Relaxed structures: La2RhAu3Zn4

One point defect at a time was put into La2RhAu3Zn4: La-on-Zn antisite (site 2 of 3); Rh-on-Au antisite (4-fold site); Au vacancy (5-fold site). The perfect cell has 30 atoms. Its lattice was held, and the atoms relaxed.

La2RhAu3Zn4 (P-4m2), relaxed in r2SCAN:
{"group": "P-4m2", "cell": {"a": 4.272, "c": 10.963}, "sites": [["Au", "1b", 0.5, 0.5, 0], ["Au", "2g", 0, 0.5, 0.3606], ["La", "2g", 0, 0.5, 0.7598], ["Rh", "1a", 0, 0, 0], ["Zn", "1c", 0.5, 0.5, 0.5], ["Zn", "1d", 0, 0, 0.5], ["Zn", "2g", 0, 0.5, 0.1261]]}

La2RhAu3Zn4 (P-4m2), relaxed in PBEsol:
{"group": "P-4m2", "cell": {"a": 4.216, "c": 10.955}, "sites": [["Au", "1b", 0.5, 0.5, 0], ["Au", "2g", 0, 0.5, 0.3597], ["La", "2g", 0, 0.5, 0.7607], ["Rh", "1a", 0, 0, 0], ["Zn", "1c", 0.5, 0.5, 0.5], ["Zn", "1d", 0, 0, 0.5], ["Zn", "2g", 0, 0.5, 0.128]]}

La2RhAu3Zn4 (P-4m2), relaxed in r2SCAN+SOC:
{"group": "P-4m2", "cell": {"a": 4.269, "c": 10.914}, "sites": [["Au", "1b", 0.5, 0.5, 0], ["Au", "2g", 0, 0.5, 0.3613], ["La", "2g", 0, 0.5, 0.7589], ["Rh", "1a", 0, 0, 0], ["Zn", "1c", 0.5, 0.5, 0.5], ["Zn", "1d", 0, 0, 0.5], ["Zn", "2g", 0, 0.5, 0.1264]]}

A neutral La-on-Zn antisite (site 2 of 3) in La2RhAu3Zn4 (P-4m2), 30-atom cell, relaxed in r2SCAN:
{"group": "C222", "cell": {"a": 6.041, "b": 18.124, "c": 10.963}, "sites": [["Au", "2b", 0, 0.5, 0], ["Au", "4g", 0, 0.1732, 0], ["Au", "4k", 0.25, 0.25, 0.3629], ["Au", "8l", 0.2266, 0.4109, 0.6541], ["La", "2d", 0, 0, 0.5], ["La", "4k", 0.25, 0.25, 0.7508], ["La", "8l", 0.2472, 0.4152, 0.2218], ["Rh", "2a", 0, 0, 0], ["Rh", "4g", 0, 0.3293, 0], ["Zn", "2c", 0, 0.5, 0.5], ["Zn", "4h", 0, 0.1706, 0.5], ["Zn", "4h", 0, 0.3349, 0.5], ["Zn", "4k", 0.25, 0.25, 0.134], ["Zn", "8l", 0.2472, 0.0864, 0.8827]]}

A neutral La-on-Zn antisite (site 2 of 3) in La2RhAu3Zn4 (P-4m2), 30-atom cell, relaxed in PBEsol:
{"group": "C222", "cell": {"a": 5.962, "b": 17.886, "c": 10.955}, "sites": [["Au", "2b", 0, 0.5, 0], ["Au", "4g", 0, 0.1724, 0], ["Au", "4k", 0.25, 0.25, 0.3612], ["Au", "8l", 0.227, 0.4107, 0.6532], ["La", "2d", 0, 0, 0.5], ["La", "4k", 0.25, 0.25, 0.7528], ["La", "8l", 0.2477, 0.4155, 0.2222], ["Rh", "2a", 0, 0, 0], ["Rh", "4g", 0, 0.3298, 0], ["Zn", "2c", 0, 0.5, 0.5], ["Zn", "4h", 0, 0.1708, 0.5], ["Zn", "4h", 0, 0.334, 0.5], ["Zn", "4k", 0.25, 0.25, 0.1344], ["Zn", "8l", 0.2477, 0.086, 0.8799]]}

A neutral La-on-Zn antisite (site 2 of 3) in La2RhAu3Zn4 (P-4m2), 30-atom cell, relaxed in r2SCAN+SOC:
{"group": "C222", "cell": {"a": 6.037, "b": 18.112, "c": 10.914}, "sites": [["Au", "2b", 0, 0.5, 0], ["Au", "4g", 0, 0.1731, 0], ["Au", "4k", 0.25, 0.25, 0.3634], ["Au", "8l", 0.2278, 0.4109, 0.6536], ["La", "2d", 0, 0, 0.5], ["La", "4k", 0.25, 0.25, 0.7502], ["La", "8l", 0.2471, 0.4153, 0.2226], ["Rh", "2a", 0, 0, 0], ["Rh", "4g", 0, 0.3292, 0], ["Zn", "2c", 0, 0.5, 0.5], ["Zn", "4h", 0, 0.1706, 0.5], ["Zn", "4h", 0, 0.335, 0.5], ["Zn", "4k", 0.25, 0.25, 0.1341], ["Zn", "8l", 0.2472, 0.0863, 0.8827]]}

A neutral Rh-on-Au antisite (4-fold site) in La2RhAu3Zn4 (P-4m2), 30-atom cell, relaxed in r2SCAN:
{"group": "C222", "cell": {"a": 6.041, "b": 18.124, "c": 10.963}, "sites": [["Au", "4g", 0, 0.1727, 0], ["Au", "4k", 0.25, 0.25, 0.373], ["Au", "8l", 0.2493, 0.08, 0.6473], ["La", "4k", 0.25, 0.25, 0.7484], ["La", "8l", 0.2467, 0.4196, 0.2212], ["Rh", "2a", 0, 0, 0], ["Rh", "2b", 0, 0.5, 0], ["Rh", "4g", 0, 0.3278, 0], ["Zn", "2c", 0, 0.5, 0.5], ["Zn", "2d", 0, 0, 0.5], ["Zn", "4h", 0, 0.1591, 0.5], ["Zn", "4h", 0, 0.341, 0.5], ["Zn", "4k", 0.25, 0.25, 0.1379], ["Zn", "8l", 0.2457, 0.4145, 0.8841]]}

A neutral Rh-on-Au antisite (4-fold site) in La2RhAu3Zn4 (P-4m2), 30-atom cell, relaxed in PBEsol:
{"group": "C222", "cell": {"a": 5.962, "b": 17.886, "c": 10.955}, "sites": [["Au", "4g", 0, 0.1727, 0], ["Au", "4k", 0.25, 0.25, 0.3727], ["Au", "8l", 0.2491, 0.0796, 0.6486], ["La", "4k", 0.25, 0.25, 0.7482], ["La", "8l", 0.2467, 0.4195, 0.2203], ["Rh", "2a", 0, 0, 0], ["Rh", "2b", 0, 0.5, 0], ["Rh", "4g", 0, 0.3277, 0], ["Zn", "2c", 0, 0.5, 0.5], ["Zn", "2d", 0, 0, 0.5], ["Zn", "4h", 0, 0.1586, 0.5], ["Zn", "4h", 0, 0.3415, 0.5], ["Zn", "4k", 0.25, 0.25, 0.1401], ["Zn", "8l", 0.2459, 0.4143, 0.882]]}

A neutral Rh-on-Au antisite (4-fold site) in La2RhAu3Zn4 (P-4m2), 30-atom cell, relaxed in r2SCAN+SOC:
{"group": "C222", "cell": {"a": 6.037, "b": 18.112, "c": 10.914}, "sites": [["Au", "4g", 0, 0.1721, 0], ["Au", "4k", 0.25, 0.25, 0.3726], ["Au", "8l", 0.2493, 0.0804, 0.6461], ["La", "4k", 0.25, 0.25, 0.7488], ["La", "8l", 0.2472, 0.4195, 0.2238], ["Rh", "2a", 0, 0, 0], ["Rh", "2b", 0, 0.5, 0], ["Rh", "4g", 0, 0.3278, 0], ["Zn", "2c", 0, 0.5, 0.5], ["Zn", "2d", 0, 0, 0.5], ["Zn", "4h", 0, 0.1597, 0.5], ["Zn", "4h", 0, 0.3403, 0.5], ["Zn", "4k", 0.25, 0.25, 0.1374], ["Zn", "8l", 0.2455, 0.4147, 0.8832]]}

A neutral Au vacancy (5-fold site) in La2RhAu3Zn4 (P-4m2), 30-atom cell, relaxed in r2SCAN:
29
Lattice="4.2718 4.2718 0 -4.2718 8.5436 0 0 0 10.9629" pbc="T T T"
Zn 2.136 4.272 1.36
Zn -2.096 8.524 1.403
Zn 2.096 8.564 1.403
La 0 2.136 2.532
La 0.008 6.37 2.65
La -0.008 10.717 2.65
Au -2.121 4.253 4.008
Au 2.136 4.272 3.992
Au -2.15 8.562 4.008
Zn -2.136 6.408 5.532
Zn 0 8.544 5.522
Zn -0.014 0.265 5.584
Zn 1.88 2.154 5.584
Zn 0.014 4.007 5.584
Zn 2.392 6.389 5.584
Au 0.107 6.297 6.894
Au -0.107 10.79 6.894
La -2.108 8.529 8.269
La 2.108 8.559 8.269
La 2.136 4.272 8.375
Zn -0.014 6.406 9.503
Zn 0.014 10.681 9.503
Zn 0 2.136 9.585
Au -2.136 6.408 10.936
Au 2.099 6.434 10.948
Rh 0 8.544 10.894
Au -2.099 10.654 10.948
Rh -0.028 4.294 10.95
Rh -4.243 8.522 10.95

A neutral Au vacancy (5-fold site) in La2RhAu3Zn4 (P-4m2), 30-atom cell, relaxed in PBEsol:
29
Lattice="4.2158 4.2158 0 -4.2158 8.4316 0 0 0 10.9553" pbc="T T T"
Zn 2.108 4.216 1.393
Zn -2.089 8.422 1.416
Zn 2.089 8.441 1.416
La 0 2.108 2.554
La 0.008 6.301 2.619
La -0.008 10.562 2.619
Au -2.083 4.193 3.994
Au 2.108 4.216 3.991
Au -2.133 8.455 3.994
Zn -2.108 6.324 5.521
Zn 0 8.432 5.509
Zn -0.013 0.246 5.598
Zn 1.864 2.123 5.598
Zn 0.013 3.97 5.598
Zn 2.352 6.309 5.598
Au 0.095 6.23 6.919
Au -0.095 10.633 6.919
La -2.077 8.406 8.277
La 2.077 8.458 8.277
La 2.108 4.216 8.361
Zn 0 2.108 9.457
Zn -0.002 6.32 9.499
Zn 0.002 10.544 9.499
Rh -0.013 4.21 10.924
Au -2.108 6.324 10.935
Au 2.109 6.338 10.928
Rh -4.203 8.437 10.924
Rh 0 8.432 10.914
Au -2.109 10.525 10.928

A neutral Au vacancy (5-fold site) in La2RhAu3Zn4 (P-4m2), 30-atom cell, relaxed in r2SCAN+SOC:
29
Lattice="4.269 4.269 0 -4.269 8.538 0 0 0 10.9135" pbc="T T T"
Zn 2.134 4.269 1.351
Zn -2.097 8.517 1.402
Zn 2.097 8.559 1.402
La 0 2.135 2.534
La 0.01 6.37 2.654
La -0.01 10.706 2.654
Au -2.121 4.252 3.995
Au 2.134 4.269 3.97
Au -2.148 8.555 3.995
Zn -0.014 0.253 5.547
Zn 1.891 2.153 5.547
Zn 0.014 4.016 5.547
Zn -2.134 6.403 5.508
Zn 2.378 6.385 5.547
Zn 0 8.538 5.5
Au 0.106 6.293 6.865
Au -0.106 10.783 6.865
La -2.106 8.523 8.225
La 2.106 8.553 8.225
La 2.134 4.269 8.331
Zn 0 2.135 9.539
Zn -0.014 6.404 9.46
Zn 0.014 10.672 9.46
Rh -0.03 4.291 10.898
Au -2.134 6.403 10.888
Au 2.098 6.432 10.899
Rh -4.239 8.516 10.898
Rh 0 8.538 10.85
Au -2.098 10.644 10.899
